Relaxed structures: ZrSi2

In ZrSi2, one Si atom in 20 (next to 4 Si and 4 Zr) was replaced by In, Pb or Bi. All runs used one cell of 30 atoms, in which the atoms and the lattice relaxed.

In substituting for Si (next to 4 Si and 4 Zr) in ZrSi2 (C2/c), 1 in 20, relaxed in r2SCAN:
30
Lattice="-3.7149 0 -7.3648 -7.4296 0 3.6824 -1.8575 7.4641 -3.6824" pbc="T T T"
Zr -5.569 5.885 -8.281
Zr -9.292 5.942 -8.222
Si -9.295 3.73 -6.453
Si -3.703 6.697 -6.451
Zr -7.43 1.568 -6.444
Zr -3.709 1.577 -6.448
Si -5.564 3.73 -6.436
Si -11.157 6.697 -6.438
Si -7.43 6.721 -6.444
Si -7.494 3.736 -4.669
Si -3.646 3.735 -4.659
Zr -5.567 5.942 -4.666
Si -9.304 0.752 -4.62
Si -5.57 0.803 -4.593
Si -11.145 3.736 -4.603
Zr -9.29 5.885 -4.607
Zr -7.496 1.524 -2.769
Zr -3.649 1.524 -2.755
Si -9.282 3.722 -2.771
In -5.572 3.726 -2.762
Si -1.863 3.722 -2.753
Si -7.41 6.674 -2.776
Si -3.735 6.674 -2.747
Si -9.287 0.765 -0.921
Si -5.575 0.803 -0.931
Si -1.841 0.752 -0.904
Si -7.499 3.735 -0.865
Si -3.651 3.736 -0.855
Zr -9.287 5.892 -0.921
Zr -7.435 1.577 0.924

In substituting for Si (next to 4 Si and 4 Zr) in ZrSi2 (C2/c), 1 in 20, relaxed in PBEsol:
30
Lattice="-3.6977 0 -7.3446 -7.3958 0 3.6726 -1.8489 7.3239 -3.6723" pbc="T T T"
Zr -5.544 5.79 -8.257
Zr -9.25 5.843 -8.201
Zr -7.396 1.522 -6.426
Zr -3.692 1.532 -6.43
Si -9.256 3.658 -6.438
Si -5.535 3.658 -6.415
Si -11.107 6.538 -6.419
Si -3.684 6.538 -6.434
Si -7.396 6.562 -6.426
Si -7.455 3.664 -4.655
Zr -5.542 5.843 -4.651
Si -9.261 0.771 -4.606
Si -5.544 0.818 -4.58
Si -11.094 3.665 -4.59
Si -3.631 3.664 -4.644
Zr -9.247 5.79 -4.596
Zr -7.459 1.485 -2.761
Si -9.236 3.655 -2.766
In -5.547 3.659 -2.754
Si -7.376 6.515 -2.767
Zr -3.635 1.485 -2.747
Si -1.857 3.655 -2.742
Si -3.718 6.515 -2.741
Si -9.245 0.784 -0.918
Si -5.55 0.818 -0.928
Si -1.833 0.771 -0.902
Si -7.463 3.664 -0.864
Si -3.638 3.664 -0.853
Zr -9.245 5.796 -0.918
Zr -7.402 1.532 0.922

In substituting for Si (next to 4 Si and 4 Zr) in ZrSi2 (C2/c), 1 in 20, relaxed in HSE06:
30
Lattice="-3.7083 0 -7.3465 -7.4171 0 3.6736 -1.8541 7.4064 -3.6732" pbc="T T T"
Zr -5.56 5.844 -8.26
Zr -9.276 5.9 -8.201
Zr -7.417 1.551 -6.428
Zr -3.703 1.561 -6.431
Si -9.28 3.7 -6.437
Si -5.554 3.7 -6.419
Si -11.138 6.628 -6.421
Si -3.696 6.628 -6.435
Si -7.417 6.652 -6.428
Si -7.48 3.706 -4.657
Zr -5.557 5.9 -4.655
Si -9.288 0.764 -4.608
Si -5.56 0.814 -4.58
Si -11.125 3.706 -4.591
Si -3.639 3.705 -4.645
Zr -9.274 5.844 -4.596
Zr -7.483 1.51 -2.762
Si -9.266 3.694 -2.764
In -5.563 3.698 -2.755
Si -7.397 6.605 -2.768
Zr -3.642 1.51 -2.748
Si -1.859 3.694 -2.745
Si -3.728 6.605 -2.741
Si -9.271 0.777 -0.918
Si -5.565 0.814 -0.929
Si -1.837 0.764 -0.902
Si -7.486 3.705 -0.864
Si -3.645 3.706 -0.853
Zr -9.271 5.851 -0.918
Zr -7.423 1.561 0.922

Pb substituting for Si (next to 4 Si and 4 Zr) in ZrSi2 (C2/c), 1 in 20, relaxed in r2SCAN:
30
Lattice="-3.7184 0 -7.3789 -7.4506 0 3.6966 -1.8592 7.4868 -3.6894" pbc="T T T"
Zr -5.575 5.9 -8.294
Zr -9.31 5.959 -8.238
Zr -7.443 1.581 -6.453
Zr -3.713 1.584 -6.459
Si -9.335 3.743 -6.475
Si -7.443 6.731 -6.453
Si -3.705 6.711 -6.461
Si -5.551 3.743 -6.432
Si -11.182 6.711 -6.446
Si -3.605 3.745 -4.704
Si -7.541 3.753 -4.721
Zr -5.576 5.959 -4.669
Si -9.324 0.761 -4.616
Si -5.579 0.782 -4.601
Si -11.168 3.749 -4.605
Zr -9.311 5.9 -4.613
Zr -7.509 1.528 -2.77
Zr -3.659 1.528 -2.758
Si -9.284 3.733 -2.792
Pb -5.584 3.736 -2.764
Si -7.439 6.721 -2.773
Si -3.729 6.721 -2.755
Si -1.884 3.733 -2.736
Si -9.309 0.756 -0.916
Si -5.589 0.782 -0.926
Si -1.844 0.761 -0.912
Zr -9.309 5.907 -0.916
Si -7.562 3.745 -0.824
Si -3.627 3.753 -0.806
Zr -7.455 1.584 0.931

Pb substituting for Si (next to 4 Si and 4 Zr) in ZrSi2 (C2/c), 1 in 20, relaxed in PBEsol:
30
Lattice="-3.7014 0 -7.3567 -7.4169 0 3.6857 -1.8507 7.3462 -3.6784" pbc="T T T"
Zr -5.55 5.805 -8.267
Zr -9.268 5.86 -8.215
Si -9.296 3.671 -6.459
Zr -7.409 1.533 -6.434
Zr -3.695 1.538 -6.439
Si -5.522 3.671 -6.408
Si -11.132 6.554 -6.425
Si -7.409 6.572 -6.434
Si -3.686 6.554 -6.442
Si -7.503 3.682 -4.707
Si -3.588 3.673 -4.686
Zr -5.55 5.86 -4.653
Si -9.281 0.78 -4.602
Si -5.553 0.796 -4.587
Si -11.118 3.677 -4.591
Zr -9.268 5.805 -4.6
Zr -7.473 1.489 -2.761
Si -9.239 3.667 -2.787
Pb -5.558 3.668 -2.755
Si -7.406 6.563 -2.764
Zr -3.644 1.489 -2.75
Si -1.878 3.667 -2.724
Si -3.711 6.563 -2.747
Si -9.267 0.775 -0.913
Si -5.564 0.796 -0.924
Si -1.836 0.78 -0.909
Zr -9.267 5.812 -0.913
Si -7.528 3.673 -0.825
Si -3.613 3.682 -0.804
Zr -7.422 1.538 0.928

Pb substituting for Si (next to 4 Si and 4 Zr) in ZrSi2 (C2/c), 1 in 20, relaxed in HSE06:
30
Lattice="-3.711 0 -7.3578 -7.4363 0 3.6863 -1.8555 7.4281 -3.6789" pbc="T T T"
Zr -5.564 5.858 -8.27
Zr -9.292 5.914 -8.215
Si -9.317 3.713 -6.458
Zr -7.428 1.564 -6.435
Zr -3.705 1.568 -6.44
Si -5.54 3.713 -6.411
Si -11.16 6.641 -6.427
Si -3.697 6.641 -6.442
Si -7.428 6.66 -6.435
Si -7.525 3.724 -4.706
Si -3.598 3.714 -4.685
Zr -5.565 5.914 -4.654
Si -9.306 0.773 -4.602
Si -5.567 0.793 -4.588
Si -11.147 3.719 -4.592
Zr -9.292 5.858 -4.6
Zr -7.494 1.515 -2.762
Si -9.265 3.705 -2.785
Pb -5.573 3.707 -2.756
Si -7.425 6.652 -2.765
Zr -3.652 1.515 -2.75
Si -1.881 3.705 -2.727
Si -3.721 6.652 -2.747
Si -9.291 0.768 -0.913
Si -5.578 0.793 -0.924
Si -1.84 0.773 -0.91
Zr -9.291 5.864 -0.913
Si -7.548 3.714 -0.827
Si -3.621 3.724 -0.806
Zr -7.441 1.568 0.928

Bi substituting for Si (next to 4 Si and 4 Zr) in ZrSi2 (C2/c), 1 in 20, relaxed in r2SCAN:
30
Lattice="-3.7264 0 -7.3888 -7.4617 0 3.6991 -1.8632 7.4949 -3.6944" pbc="T T T"
Zr -5.588 5.907 -8.306
Zr -9.328 5.956 -8.252
Zr -7.457 1.594 -6.463
Zr -3.722 1.591 -6.465
Si -9.364 3.751 -6.491
Si -11.206 6.716 -6.458
Si -7.457 6.731 -6.463
Si -3.707 6.716 -6.468
Si -5.55 3.751 -6.435
Si -7.575 3.759 -4.75
Si -3.588 3.744 -4.727
Zr -5.586 5.956 -4.674
Si -9.338 0.764 -4.619
Si -5.591 0.766 -4.611
Si -11.188 3.752 -4.614
Zr -9.326 5.907 -4.621
Zr -7.521 1.541 -2.773
Zr -3.667 1.541 -2.764
Si -9.293 3.738 -2.807
Bi -5.594 3.741 -2.769
Si -7.457 6.741 -2.773
Si -3.73 6.741 -2.764
Si -1.894 3.738 -2.73
Si -9.324 0.752 -0.919
Si -5.596 0.766 -0.927
Si -1.849 0.764 -0.918
Zr -9.324 5.907 -0.919
Si -7.599 3.744 -0.81
Si -3.612 3.759 -0.787
Zr -7.466 1.591 0.928

Bi substituting for Si (next to 4 Si and 4 Zr) in ZrSi2 (C2/c), 1 in 20, relaxed in PBEsol:
30
Lattice="-3.7116 0 -7.3714 -7.4324 0 3.6906 -1.8558 7.3434 -3.6857" pbc="T T T"
Zr -5.565 5.805 -8.284
Zr -9.292 5.852 -8.236
Si -9.331 3.674 -6.48
Si -3.692 6.548 -6.454
Zr -7.427 1.541 -6.448
Zr -3.706 1.539 -6.45
Si -5.523 3.674 -6.416
Si -11.162 6.548 -6.442
Si -7.427 6.558 -6.448
Si -7.54 3.683 -4.741
Si -3.573 3.666 -4.713
Zr -5.563 5.852 -4.66
Si -9.301 0.785 -4.609
Si -5.569 0.78 -4.598
Si -11.144 3.674 -4.603
Zr -9.289 5.805 -4.612
Zr -7.488 1.495 -2.766
Zr -3.655 1.495 -2.759
Si -9.253 3.667 -2.804
Bi -5.572 3.667 -2.762
Si -7.429 6.574 -2.766
Si -3.714 6.574 -2.758
Si -1.89 3.667 -2.72
Si -9.288 0.771 -0.917
Si -5.574 0.78 -0.926
Si -1.842 0.785 -0.915
Zr -9.288 5.807 -0.917
Si -7.57 3.666 -0.812
Si -3.603 3.683 -0.783
Zr -7.437 1.539 0.925

Bi substituting for Si (next to 4 Si and 4 Zr) in ZrSi2 (C2/c), 1 in 20, relaxed in HSE06:
30
Lattice="-3.7205 0 -7.3666 -7.4472 0 3.6866 -1.8602 7.4346 -3.6833" pbc="T T T"
Zr -5.579 5.862 -8.281
Zr -9.311 5.909 -8.231
Si -9.349 3.72 -6.474
Zr -7.444 1.577 -6.444
Zr -3.716 1.575 -6.445
Si -5.539 3.72 -6.414
Si -11.186 6.643 -6.44
Si -3.702 6.643 -6.449
Si -7.444 6.657 -6.444
Si -7.558 3.73 -4.736
Si -3.582 3.713 -4.708
Zr -5.576 5.909 -4.658
Si -9.322 0.777 -4.606
Si -5.581 0.776 -4.597
Si -11.167 3.722 -4.601
Zr -9.308 5.862 -4.608
Zr -7.505 1.529 -2.765
Zr -3.662 1.529 -2.757
Si -9.274 3.709 -2.802
Bi -5.584 3.711 -2.761
Si -7.444 6.671 -2.766
Si -3.723 6.671 -2.756
Si -1.893 3.709 -2.72
Si -9.307 0.763 -0.918
Si -5.586 0.776 -0.925
Si -1.846 0.777 -0.916
Zr -9.307 5.863 -0.918
Si -7.585 3.713 -0.814
Si -3.609 3.73 -0.786
Zr -7.451 1.575 0.923
